Relaxed structures: SrPdSb

In SrPdSb, one Pd atom in 12 was replaced by Ag or Au. All runs used one cell of 36 atoms, in which the atoms and the lattice relaxed.

SrPdSb (P63/mmc), relaxed in r2SCAN (VASP):
{"group": "P6_3/mmc", "cell": {"a": 4.548, "c": 18.27}, "sites": [["Pd", "4f", "1/3", "2/3", 0.6241], ["Sb", "4f", "1/3", "2/3", 0.1258], ["Sr", "2a", 0, 0, 0], ["Sr", "2b", 0, 0, 0.25]]}

SrPdSb (P63/mmc), relaxed in PBEsol (VASP):
{"group": "P6_3/mmc", "cell": {"a": 4.517, "c": 17.89}, "sites": [["Pd", "4f", "1/3", "2/3", 0.6235], ["Sb", "4f", "1/3", "2/3", 0.1263], ["Sr", "2a", 0, 0, 0], ["Sr", "2b", 0, 0, 0.25]]}

Ag substituting for Pd in SrPdSb (P63/mmc), 1 in 12, relaxed in r2SCAN (VASP):
{"group": "P31m", "cell": {"a": 7.893, "c": 18.321}, "sites": [["Ag", "1a", 0, 0, 0.1241], ["Pd", "1a", 0, 0, 0.3747], ["Pd", "2b", "1/3", "2/3", 0.1248], ["Pd", "2b", "1/3", "2/3", 0.3759], ["Pd", "3c", 0, 0.3334, 0.8749], ["Pd", "3c", 0, 0.3336, 0.6245], ["Sb", "1a", 0, 0, 0.6255], ["Sb", "1a", 0, 0, 0.8756], ["Sb", "2b", "1/3", "2/3", 0.6264], ["Sb", "2b", "1/3", "2/3", 0.8723], ["Sb", "3c", 0, 0.3328, 0.3765], ["Sb", "3c", 0, 0.3401, 0.1245], ["Sr", "3c", 0, 0.6619, 0.997], ["Sr", "3c", 0, 0.6626, 0.2526], ["Sr", "3c", 0, 0.6665, 0.5008], ["Sr", "3c", 0, 0.6683, 0.7497]]}

Ag substituting for Pd in SrPdSb (P63/mmc), 1 in 12, relaxed in PBEsol (VASP):
{"group": "P31m", "cell": {"a": 7.837, "c": 17.95}, "sites": [["Ag", "1a", 0, 0, 0.1229], ["Pd", "1a", 0, 0, 0.3757], ["Pd", "2b", "1/3", "2/3", 0.1239], ["Pd", "2b", "1/3", "2/3", 0.3767], ["Pd", "3c", 0, 0.3335, 0.8755], ["Pd", "3c", 0, 0.3337, 0.6238], ["Sb", "1a", 0, 0, 0.6258], ["Sb", "1a", 0, 0, 0.8758], ["Sb", "2b", "1/3", "2/3", 0.6269], ["Sb", "2b", "1/3", "2/3", 0.8715], ["Sb", "3c", 0, 0.3328, 0.3759], ["Sb", "3c", 0, 0.3396, 0.1252], ["Sr", "3c", 0, 0.6614, 0.9972], ["Sr", "3c", 0, 0.6631, 0.2524], ["Sr", "3c", 0, 0.6664, 0.5008], ["Sr", "3c", 0, 0.6689, 0.7497]]}

Au substituting for Pd in SrPdSb (P63/mmc), 1 in 12, relaxed in r2SCAN (VASP):
{"group": "P31m", "cell": {"a": 7.886, "c": 18.328}, "sites": [["Au", "1a", 0, 0, 0.1248], ["Pd", "1a", 0, 0, 0.3753], ["Pd", "2b", "1/3", "2/3", 0.1248], ["Pd", "2b", "1/3", "2/3", 0.3757], ["Pd", "3c", 0, 0.3335, 0.8751], ["Pd", "3c", 0, 0.3335, 0.6245], ["Sb", "1a", 0, 0, 0.6255], ["Sb", "1a", 0, 0, 0.8746], ["Sb", "2b", "1/3", "2/3", 0.6262], ["Sb", "2b", "1/3", "2/3", 0.8728], ["Sb", "3c", 0, 0.3331, 0.3762], ["Sb", "3c", 0, 0.3398, 0.1245], ["Sr", "3c", 0, 0.6648, 0.9971], ["Sr", "3c", 0, 0.6651, 0.2525], ["Sr", "3c", 0, 0.6664, 0.5007], ["Sr", "3c", 0, 0.6677, 0.7497]]}

Au substituting for Pd in SrPdSb (P63/mmc), 1 in 12, relaxed in PBEsol (VASP):
{"group": "P31m", "cell": {"a": 7.832, "c": 17.95}, "sites": [["Au", "1a", 0, 0, 0.1237], ["Pd", "1a", 0, 0, 0.3762], ["Pd", "2b", "1/3", "2/3", 0.1237], ["Pd", "2b", "1/3", "2/3", 0.3767], ["Pd", "3c", 0, 0.3335, 0.8756], ["Pd", "3c", 0, 0.3335, 0.6237], ["Sb", "1a", 0, 0, 0.6261], ["Sb", "1a", 0, 0, 0.8742], ["Sb", "2b", "1/3", "2/3", 0.6268], ["Sb", "2b", "1/3", "2/3", 0.8723], ["Sb", "3c", 0, 0.3331, 0.3756], ["Sb", "3c", 0, 0.3398, 0.1253], ["Sr", "3c", 0, 0.6645, 0.9974], ["Sr", "3c", 0, 0.6652, 0.2523], ["Sr", "3c", 0, 0.6665, 0.5007], ["Sr", "3c", 0, 0.6679, 0.7497]]}
